Relaxed structures: Mg5ZnO6

Biaxial strain was applied to Mg5ZnO6 in the (10-10) plane. Positive strain is tensile. Indices refer to the conventional cell of the ordered crystal (P31m). On the hexagonal axes of the simpler crystal in which Mg and Zn aren't told apart, (10-10) is of the type {11-20}. The atoms and the rest of the lattice relaxed, so that the only stress is the imposed one.

Mg5ZnO6 (P31m), +1% biaxial strain in the (10-10) plane, relaxed in r2SCAN (VASP):
{"group": "Cm", "cell": {"a": 5.722, "b": 9.717, "c": 5.133, "beta": 90.0}, "sites": [["Mg", "2a", 0.4986, 0.5, 0.5045], ["Mg", "4b", 0.1677, 0.1668, 0.002], ["Mg", "4b", 0.4992, 0.1664, 0.5046], ["O", "2a", 0.001, 0, 0.1171], ["O", "2a", 0.1685, 0.5, 0.6135], ["O", "4b", 0.1684, 0.1667, 0.6155], ["O", "4b", 0.4967, 0.168, 0.1173], ["Zn", "2a", 0.1679, 0.5, 0.0042]]}

Mg5ZnO6 (P31m), +1% biaxial strain in the (10-10) plane, relaxed in PBEsol (VASP):
{"group": "Cm", "cell": {"a": 5.737, "b": 9.74, "c": 5.142, "beta": 90.0}, "sites": [["Mg", "2a", 0.498, 0.5, 0.5048], ["Mg", "4b", 0.1677, 0.1669, 0.002], ["Mg", "4b", 0.4993, 0.1662, 0.5049], ["O", "2a", 0.1685, 0.5, 0.6149], ["O", "2a", 0.4999, 0.5, 0.1167], ["O", "4b", 0.1684, 0.1667, 0.6151], ["O", "4b", 0.4972, 0.1675, 0.1169], ["Zn", "2a", 0.1681, 0.5, 0.0039]]}

Mg5ZnO6 (P31m), +2% biaxial strain in the (10-10) plane, relaxed in r2SCAN (VASP):
{"group": "Cm", "cell": {"a": 5.779, "b": 9.631, "c": 5.184, "beta": 90.0}, "sites": [["Mg", "2a", 0.4978, 0.5, 0.5033], ["Mg", "4b", 0.1685, 0.167, 0.0009], ["Mg", "4b", 0.4983, 0.1665, 0.5035], ["O", "2a", 0.1702, 0.5, 0.6147], ["O", "2a", 0.4993, 0.5, 0.1181], ["O", "4b", 0.1701, 0.1667, 0.6167], ["O", "4b", 0.4951, 0.1679, 0.1185], ["Zn", "2a", 0.1687, 0.5, 0.0027]]}

Mg5ZnO6 (P31m), +2% biaxial strain in the (10-10) plane, relaxed in PBEsol (VASP):
{"group": "Cm", "cell": {"a": 5.794, "b": 9.651, "c": 5.193, "beta": 90.0}, "sites": [["Mg", "2a", 0.3305, 0, 0.4964], ["Mg", "4b", 0.002, 0.3329, 0.9992], ["Mg", "4b", 0.3317, 0.3338, 0.4963], ["O", "2a", 0.0035, 0, 0.3838], ["O", "2a", 0.3316, 0, 0.8822], ["O", "4b", 0.0033, 0.3333, 0.3838], ["O", "4b", 0.3289, 0.3326, 0.8818], ["Zn", "2a", 0.0026, 0, 0.9973]]}

Mg5ZnO6 (P31m), +3% biaxial strain in the (10-10) plane, relaxed in r2SCAN (VASP):
{"group": "Cm", "cell": {"a": 5.835, "b": 9.553, "c": 5.235, "beta": 90.0}, "sites": [["Mg", "2a", 0.497, 0.5, 0.5023], ["Mg", "4b", 0.1693, 0.1672, 0.9999], ["Mg", "4b", 0.4974, 0.1665, 0.5025], ["O", "2a", 0.1716, 0.5, 0.6157], ["O", "2a", 0.498, 0.5, 0.1191], ["O", "4b", 0.1713, 0.1667, 0.6179], ["O", "4b", 0.4938, 0.1678, 0.1196], ["Zn", "2a", 0.17, 0.5, 0.0013]]}

Mg5ZnO6 (P31m), +3% biaxial strain in the (10-10) plane, relaxed in PBEsol (VASP):
{"group": "Cm", "cell": {"a": 5.851, "b": 9.572, "c": 5.244, "beta": 90.0}, "sites": [["Mg", "2a", 0.4964, 0.5, 0.5025], ["Mg", "4b", 0.1694, 0.1673, 0.9997], ["Mg", "4b", 0.4975, 0.1662, 0.5028], ["O", "2a", 0.1716, 0.5, 0.6174], ["O", "2a", 0.4969, 0.5, 0.1186], ["O", "4b", 0.1713, 0.1667, 0.6172], ["O", "4b", 0.4942, 0.1672, 0.1192], ["Zn", "2a", 0.1703, 0.5, 0.0017]]}

Mg5ZnO6 (P31m), +3% biaxial strain in the (10-10) plane, other dimensions held, relaxed in r2SCAN (VASP):
{"group": "Cm", "cell": {"a": 5.835, "b": 9.813, "c": 5.235, "beta": 90.0}, "sites": [["Mg", "2a", 0.4982, 0.5, 0.5036], ["Mg", "4b", 0.168, 0.1669, 0.0012], ["Mg", "4b", 0.499, 0.1664, 0.5038], ["O", "2a", 0.1693, 0.5, 0.6148], ["O", "2a", 0.4999, 0.5, 0.1177], ["O", "4b", 0.1691, 0.1667, 0.6164], ["O", "4b", 0.4962, 0.1678, 0.118], ["Zn", "2a", 0.168, 0.5, 0.003]]}

Mg5ZnO6 (P31m), +3% biaxial strain in the (10-10) plane, other dimensions held, relaxed in PBEsol (VASP):
{"group": "Cm", "cell": {"a": 5.851, "b": 9.838, "c": 5.244, "beta": 90.0}, "sites": [["Mg", "2a", 0.4976, 0.5, 0.504], ["Mg", "4b", 0.168, 0.167, 0.0011], ["Mg", "4b", 0.4991, 0.1661, 0.5041], ["O", "2a", 0.1692, 0.5, 0.6164], ["O", "2a", 0.4988, 0.5, 0.1173], ["O", "4b", 0.1691, 0.1667, 0.6158], ["O", "4b", 0.4968, 0.1672, 0.1176], ["Zn", "2a", 0.1684, 0.5, 0.003]]}
